Orthorhombic Cs4AuBr3 from first principles

The starting structure is a calculated one from the Alexandria database (agm003559578).

VASP relaxed the cell in HSE06, with PBE PAW potentials (Br, Cs_sv, Au), a 450 eV cutoff, Gaussian smearing of 0.02 eV, 25% exact exchange screened at 0.2 1/Å, and energies, forces and stresses corrected to twice the k-points along each axis by r2SCAN's change. A copy was also relaxed with r2SCAN (VASP) and the machine-learned potential PET-OMAD-S.

Computing times, on virtual CPUs of a shared Intel Xeon server
Method | k-points | One run
HSE06 (VASP) | 2×2×3 | not given
r2SCAN (VASP) | 3×3×5 | not given
rSCAN (GPAW) | 3×3×5 | 6 min on 2 CPUs
DD-PBE0 (VASP) | 2×2×3 | not given
PET-OMAD-S | n/a | under 1 s on 1 CPU
One run is the wall time to compute the 8-atom cell from scratch, at fixed geometry with those k-points, plus any analysis of its bands, orbitals and charges, which differs between methods. One run of DD-PBE0 (VASP) leaves out the run for its permittivity. Semilocal runs correct the energies, forces and stresses of HSE06 (VASP) for a coarse k-mesh, and a single run's time leaves them out.

The formation energy's elemental references include the Br2 molecule. The HSE06 k-mesh is coarse, which can put its gap about 0.05 eV off.

Property | Method and value
Band gap (eV) | HSE06 gives 3.91, r2SCAN gives 3.74
Formation energy (eV/atom) | HSE06 gives −1.540, r2SCAN gives −1.664, PET-OMAD-S gives −1.443
Volume per atom (Å³) | HSE06 gives 50.19, r2SCAN gives 48.85, PET-OMAD-S gives 46.09
Bulk modulus (GPa) | PET-OMAD-S gives 12
Harmonic-mean electron mass (m_e) | r2SCAN gives 0.642

In HSE06 the gap is indirect. The hybrid DD-PBE0 in the program VASP disagrees on the band gap, giving 5.14 eV. PBEsol+D3 in the program GPAW has no result, as its dispersion term jumps near this geometry.

At 0 K, HSE06 finds no imaginary vibration at the zone centre, though PBEsol in the program VASP finds a vibration that is very soft or unstable.

The crystal is orthorhombic (Cmmm). Its primitive cell in POSCAR format:
Cs4AuBr3
1.0
5.2209 -7.3766 0
5.2209 7.3766 0
0 0 5.2129
Br Cs Au
3 4 1
Direct
0 0 0.5
0 0.5 0
0.5 0 0
0.2471 0.2471 0
0.7529 0.7529 0
0.7512 0.2488 0.5
0.2488 0.7512 0.5
0.5 0.5 0.5